Relaxed structures: Ti4Si3Ge

In Ti4Si3Ge, every Ti atom was replaced by V, Zr, Hf or Ta. Each began in the structure of Ti4Si3Ge, and the atoms and the lattice relaxed within its symmetry.

V4Si3Ge (Pmmm), unstable to distortion according to a learned potential, relaxed in PBE (VASP):
{"group": "Pmmm", "cell": {"a": 3.299, "b": 4.334, "c": 7.492}, "sites": [["Ge", "1b", 0.5, 0, 0], ["Si", "1d", 0.5, 0, 0.5], ["Si", "1e", 0, 0.5, 0], ["Si", "1g", 0, 0.5, 0.5], ["V", "2q", 0, 0, 0.2567], ["V", "2t", 0.5, 0.5, 0.2511]]}
